Relaxed structures: ZrV2N3

Films of ZrV2N3 with (10-10) faces were cut to different thicknesses. Each has the bulk's composition, and bare surfaces. Indices refer to the conventional cell of the ordered crystal (P-3m1). The in-plane lattice was held at the bulk's, and all atoms relaxed.

The (10-10) surface of ZrV2N3 (P-3m1), 5.2 Å film, relaxed in PBEsol (VASP):
12
Lattice="3.0145 0 0 0 7.2744 0 0 0 17.3498" pbc="T T F"
N 0 5.918 6.59
V 0 2.57 6.977
Zr 1.507 7.096 7.21
N 1.507 3.607 7.345
V 0 4.755 8.115
N 0 1.292 8.311
N 1.507 5.982 9.039
V 1.507 2.519 9.234
N 0 3.667 10.005
Zr 0 0.179 10.139
V 1.507 4.705 10.373
N 1.507 1.356 10.76

The (10-10) surface of ZrV2N3 (P-3m1), 7.8 Å film, relaxed in PBEsol (VASP):
18
Lattice="3.0145 0 0 0 7.2744 0 0 0 19.9596" pbc="T T F"
N 0 5.896 6.644
V 0 2.586 6.931
Zr 1.507 7.136 7.142
N 1.507 3.636 7.358
V 0 4.74 8.17
N 0 1.299 8.255
N 1.507 5.95 9.015
V 1.507 2.532 9.123
Zr 0 0 9.98
N 0 3.637 9.98
V 1.507 4.743 10.837
N 1.507 1.324 10.944
N 0 5.975 11.705
V 0 2.535 11.79
N 1.507 3.638 12.602
Zr 1.507 0.139 12.818
V 0 4.689 13.029
N 0 1.379 13.316

The (10-10) surface of ZrV2N3 (P-3m1), 10.4 Å film, relaxed in PBEsol (VASP):
24
Lattice="3.0145 0 0 0 7.2744 0 0 0 22.5695" pbc="T T F"
N 0 5.867 6.622
V 0 2.587 6.905
Zr 1.507 7.12 7.108
N 1.507 3.628 7.345
N 0 1.29 8.2
V 0 4.737 8.15
N 1.507 5.945 9.001
V 1.507 2.495 9.12
Zr 0 0.022 9.913
N 0 3.639 9.953
N 1.507 1.357 10.883
V 1.507 4.679 10.898
V 0 2.595 11.672
N 0 5.918 11.687
N 1.507 3.635 12.616
Zr 1.507 7.252 12.656
V 0 4.78 13.449
N 0 1.329 13.568
V 1.507 2.538 14.419
N 1.507 5.985 14.369
N 0 3.647 15.224
Zr 0 0.154 15.461
V 1.507 4.687 15.665
N 1.507 1.407 15.947
